Relaxed structures: BiSb5SeTe8

One point defect at a time was put into BiSb5SeTe8: Te vacancy (site 3 of 8); Te vacancy (site 8 of 8). The perfect cell has 30 atoms. Its lattice was held, and the atoms relaxed.

BiSb5SeTe8 (P1), relaxed in r2SCAN+D3(BJ) (our DFT code):
30
Lattice="0 -8.5355 0 11.0846 -2.1339 -0.0192 6.1412 2.1339 10.3789" pbc="T T T"
Te 3.671 -6.4 0.002
Te 11.1 -6.403 0.041
Te 3.671 -2.132 0.002
Te 11.1 -2.135 0.041
Te 7.402 -8.536 0.058
Te 7.402 -4.268 0.058
Sb 4.86 -8.537 2.013
Sb 1.276 -6.404 2.001
Sb 8.63 -6.404 2.04
Sb 4.86 -4.269 2.013
Sb 1.276 -2.136 2.001
Sb 8.63 -2.136 2.04
Se 2.489 -4.266 3.456
Se 2.489 0.002 3.456
Te 9.884 -8.538 3.707
Te 6.127 -6.403 3.694
Te 9.884 -4.27 3.707
Te 6.127 -2.135 3.694
Te 14.825 -8.535 6.642
Te 11.007 -6.402 6.634
Te 14.825 -4.267 6.642
Te 11.007 -2.134 6.634
Te 7.354 -4.265 6.692
Te 7.354 0.003 6.692
Sb 8.595 -6.399 8.383
Sb 16.001 -6.4 8.366
Bi 12.305 -4.269 8.391
Sb 8.595 -2.131 8.383
Sb 16.001 -2.132 8.366
Bi 12.305 -0.001 8.391

BiSb5SeTe8 (P1), relaxed in rVV10 (our DFT code):
30
Lattice="0 -8.754 0 11.3648 -2.1885 -0.0147 6.3006 2.1885 10.251" pbc="T T T"
Te 3.765 -6.565 0.002
Te 11.388 -6.566 0.045
Te 3.765 -2.188 0.002
Te 11.388 -2.189 0.045
Te 7.584 -8.755 0.057
Te 7.584 -4.378 0.057
Sb 4.98 -8.754 2.059
Sb 1.316 -6.568 2.056
Sb 8.851 -6.566 2.062
Sb 4.98 -4.377 2.059
Sb 1.316 -2.191 2.056
Sb 8.851 -2.189 2.062
Se 2.551 -4.374 3.549
Se 2.551 0.003 3.549
Te 6.293 -6.566 3.749
Te 6.293 -2.189 3.749
Te 10.132 -8.756 3.756
Te 10.132 -4.379 3.756
Te 15.177 -8.754 6.448
Te 15.177 -4.377 6.448
Te 11.309 -6.565 6.451
Te 7.545 -4.375 6.502
Te 11.309 -2.188 6.451
Te 7.545 0.002 6.502
Sb 8.819 -6.564 8.223
Sb 16.397 -6.564 8.195
Bi 12.617 -4.378 8.235
Sb 8.819 -2.187 8.223
Sb 16.397 -2.187 8.195
Bi 12.617 -0.001 8.235

A neutral Te vacancy (site 3 of 8) in BiSb5SeTe8 (P1), 30-atom cell, relaxed in r2SCAN+D3(BJ) (our DFT code):
29
Lattice="0 -8.5355 0 11.0846 -2.1339 -0.0192 6.1412 2.1339 10.3789" pbc="T T T"
Te 7.42 -8.541 0.12
Te 7.447 -4.194 0.088
Sb 8.613 -6.299 1.942
Sb 11.939 -9.17 1.962
Sb 5.027 -8.558 1.956
Sb 4.804 -4.166 2.075
Sb 1.359 -2.176 2.115
Sb 9.189 -2.049 2.069
Se 2.486 -4.077 3.47
Se 2.345 -0.046 3.511
Te 6.118 -2.099 3.62
Te 6.134 -6.358 3.652
Te 9.942 -4.275 3.747
Te 9.901 -8.468 3.83
Te 14.705 -8.458 6.448
Te 7.374 -4.234 6.55
Te 7.359 -0.038 6.626
Te 11.059 -2.165 6.675
Te 10.855 -6.341 6.778
Te 14.856 -4.235 6.776
Sb 4.949 -4.33 8.13
Sb 8.499 -6.405 8.339
Bi 12.32 0.006 8.326
Sb 8.639 -2.136 8.4
Sb 5.016 -0.122 8.459
Bi 12.219 -4.207 8.707
Te 6.126 -2.14 10.313
Te 9.806 0.027 10.325
Te 9.689 -4.244 10.362

A neutral Te vacancy (site 3 of 8) in BiSb5SeTe8 (P1), 30-atom cell, relaxed in rVV10 (our DFT code):
29
Lattice="0 -8.754 0 11.3648 -2.1885 -0.0147 6.3006 2.1885 10.251" pbc="T T T"
Te 7.582 -8.764 0.108
Te 7.613 -4.308 0.081
Sb 12.323 -9.312 1.977
Sb 5.119 -8.783 2.035
Sb 8.855 -6.483 1.978
Sb 9.486 -2.076 1.971
Sb 4.94 -4.298 2.137
Sb 1.408 -2.27 2.207
Se 2.556 -4.238 3.606
Se 2.432 -0.058 3.59
Te 6.282 -6.54 3.726
Te 6.338 -2.178 3.659
Te 10.137 -8.702 3.845
Te 10.16 -4.356 3.768
Te 15.105 -8.746 6.35
Te 7.532 -4.331 6.409
Te 7.529 -0.021 6.446
Te 11.221 -6.506 6.542
Te 15.158 -4.342 6.508
Te 11.315 -2.211 6.508
Sb 5.04 -4.346 8.044
Sb 8.793 -6.549 8.157
Sb 5.051 -0.078 8.205
Bi 12.614 -0.001 8.211
Sb 8.838 -2.18 8.255
Bi 12.563 -4.315 8.51
Te 9.944 -4.369 10.237
Te 17.629 -4.406 10.208
Te 10.032 0.024 10.218

A neutral Te vacancy (site 3 of 8) in BiSb5SeTe8 (P1), 30-atom cell, relaxed in HSE06+D3 (VASP):
29
Lattice="0 -8.4993 0 11.0477 -2.1248 -0.0185 6.1214 2.1248 10.3016" pbc="T T T"
Te 7.402 -8.499 0.142
Te 7.425 -4.18 0.1
Sb 5.059 -8.517 1.934
Sb 11.865 -9.138 1.962
Sb 8.57 -6.254 1.959
Sb 4.775 -4.128 2.04
Sb 1.348 -2.13 2.1
Sb 9.155 -2.045 2.09
Se 2.478 -4.03 3.428
Se 2.308 -0.034 3.484
Te 6.125 -6.326 3.632
Te 6.093 -2.093 3.598
Te 9.855 -8.442 3.842
Te 9.915 -4.254 3.753
Te 14.646 -8.403 6.371
Te 7.354 -4.219 6.478
Te 11.025 -2.158 6.633
Te 7.337 -0.054 6.564
Te 10.814 -6.316 6.713
Te 14.821 -4.229 6.722
Sb 4.933 -4.334 8.024
Sb 8.453 -6.385 8.217
Bi 12.286 0.01 8.249
Sb 8.63 -2.132 8.362
Sb 5.035 -0.181 8.408
Bi 12.171 -4.181 8.657
Te 6.115 -2.136 10.233
Te 9.774 0.028 10.245
Te 9.65 -4.229 10.281

A neutral Te vacancy (site 8 of 8) in BiSb5SeTe8 (P1), 30-atom cell, relaxed in r2SCAN+D3(BJ) (our DFT code):
29
Lattice="0 -8.5355 0 11.0846 -2.1339 -0.0192 6.1412 2.1339 10.3789" pbc="T T T"
Te 7.393 -8.548 0.044
Te 0.036 -4.254 0.017
Te 3.736 -2.131 0.007
Te 11.098 -2.131 0.044
Te 3.725 -6.38 0.064
Sb 1.25 -6.429 1.688
Sb 4.861 -8.521 1.954
Sb 8.593 -6.382 2.049
Sb 4.927 -4.233 2.139
Sb 8.586 -2.174 2.13
Sb 1.436 -2.082 2.052
Se 2.507 -0.043 3.424
Se 2.689 -4.178 3.461
Te 9.742 -8.517 3.597
Te 6.134 -6.415 3.766
Te 9.944 -4.295 3.787
Te 6.159 -2.084 3.805
Te 11.041 -2.126 6.528
Te 14.841 -8.497 6.62
Te 11.024 -6.495 6.671
Te 7.347 -4.262 6.699
Te 14.809 -4.214 6.667
Te 7.361 0.016 6.737
Bi 12.262 -4.323 8.229
Sb 8.603 -6.473 8.34
Sb 8.585 -2.06 8.257
Bi 12.52 -0.299 8.447
Sb 16.069 -6.325 8.485
Sb 15.288 -2.043 8.495

A neutral Te vacancy (site 8 of 8) in BiSb5SeTe8 (P1), 30-atom cell, relaxed in rVV10 (our DFT code):
29
Lattice="0 -8.754 0 11.3648 -2.1885 -0.0147 6.3006 2.1885 10.251" pbc="T T T"
Te 7.581 -8.767 0.046
Te 3.803 -6.544 0.049
Te 0.017 -4.354 0.016
Te 3.835 -2.194 -0.001
Te 11.379 -2.186 0.05
Sb 1.269 -6.588 1.8
Sb 4.987 -8.736 1.988
Sb 8.851 -6.557 2.068
Sb 8.841 -2.211 2.146
Sb 1.423 -2.122 2.065
Sb 4.969 -4.362 2.177
Se 2.662 -4.321 3.548
Se 2.545 -0.011 3.492
Te 10.046 -8.744 3.711
Te 6.305 -6.577 3.793
Te 10.183 -4.411 3.821
Te 6.307 -2.151 3.822
Te 15.18 -8.702 6.414
Te 11.342 -2.169 6.375
Te 11.358 -6.663 6.511
Te 7.552 -4.371 6.503
Te 15.156 -4.329 6.455
Te 7.511 0.014 6.567
Bi 12.596 -4.417 8.129
Sb 8.811 -2.12 8.112
Sb 8.845 -6.631 8.18
Sb 5.097 -4.291 8.269
Sb 15.806 -2.092 8.293
Bi 12.872 -0.328 8.357

A neutral Te vacancy (site 8 of 8) in BiSb5SeTe8 (P1), 30-atom cell, relaxed in HSE06+D3 (VASP):
29
Lattice="0 -8.4993 0 11.0477 -2.1248 -0.0185 6.1214 2.1248 10.3016" pbc="T T T"
Te 7.362 -8.506 0.047
Te 0.033 -4.251 0.006
Te 3.722 -2.11 0.008
Te 11.063 -2.118 0.04
Te 3.713 -6.35 0.065
Sb 1.245 -6.417 1.644
Sb 4.85 -8.485 1.934
Sb 1.462 -2.078 2.039
Sb 8.548 -6.384 2.076
Sb 4.925 -4.201 2.123
Sb 8.561 -2.143 2.137
Se 2.702 -4.143 3.43
Se 2.503 -0.051 3.386
Te 9.714 -8.488 3.605
Te 6.106 -6.382 3.747
Te 9.894 -4.262 3.761
Te 6.139 -2.067 3.775
Te 10.993 -2.124 6.475
Te 14.797 -8.483 6.561
Te 10.973 -6.468 6.616
Te 14.766 -4.19 6.624
Te 7.312 -4.233 6.652
Te 7.334 0.017 6.689
Bi 12.218 -4.309 8.15
Sb 8.548 -2.051 8.2
Sb 8.571 -6.438 8.266
Sb 16.023 -6.296 8.437
Sb 15.232 -2.042 8.429
Bi 12.49 -0.312 8.368
